PbHgSe2 (C2/m)

This crystal was derived from PbHgTe2 (C2/m; itself made from PbTe by substitution) by replacing Te by Se.

r2SCAN: meta-GGA DFT (VASP), gave the structure
PBEsol: plane-wave DFT (Quantum ESPRESSO), relaxed for itself
MACE-MPA-0: machine-learned potential, relaxed for itself

Computing times, on virtual CPUs of a shared AMD EPYC server
Method | k-points | One run
r2SCAN (VASP) | 9×9×5 | not given
r2SCAN (GPAW) | 9×9×5 | 11 min on 8 CPUs
PBEsol (Quantum ESPRESSO) | 9×9×5 | not given
r2SCAN-L (VASP) | 9×9×5 | not given
HSE06 (VASP) | 8×8×4 | not given
MACE-MPA-0 | n/a | under 1 s on 1 CPU
One run is the wall time to compute the 8-atom cell from scratch, at fixed geometry with those k-points, plus any analysis of its bands, orbitals and charges, which differs between methods. HSE06 (VASP) takes its exact exchange from every second k-point along each axis.

A machine-learned potential finds that this structure, once disturbed, distorts and gains at least 53 meV per atom. The density of states is a broadened average over interpolated bands, and can be 20% or more from the value at the Fermi level itself.

Formation energy (eV/atom): r2SCAN gives −0.374, PBEsol gives −0.301, MACE-MPA-0 gives −0.297
Volume per atom (Å³): r2SCAN gives 26.48, PBEsol gives 25.41, MACE-MPA-0 gives 27.07
Bulk modulus (GPa): MACE-MPA-0 gives 45
Density of states at E_F (states/eV per atom): r2SCAN gives 0.12, PBEsol gives 0.17

It has no band gap in r2SCAN. It has none in HSE06 either.

At 0 K, MACE-MPA-0 finds it unstable, with imaginary vibration at the zone centre (down to 62i cm⁻¹).

data_PbHgSe2
_symmetry_space_group_name_H-M 'C2/m'
_symmetry_Int_Tables_number 12
_cell_length_a 13.954
_cell_length_b 4.208
_cell_length_c 7.295
_cell_angle_alpha 90
_cell_angle_beta 98.45
_cell_angle_gamma 90
loop_
_atom_site_label
_atom_site_fract_x
_atom_site_fract_y
_atom_site_fract_z
Se1 0.2588 0 0.2339
Se2 0 0.5 0
Se3 0 0 0.5
Hg1 0.1212 0 0.8762
Pb1 0.3706 0 0.627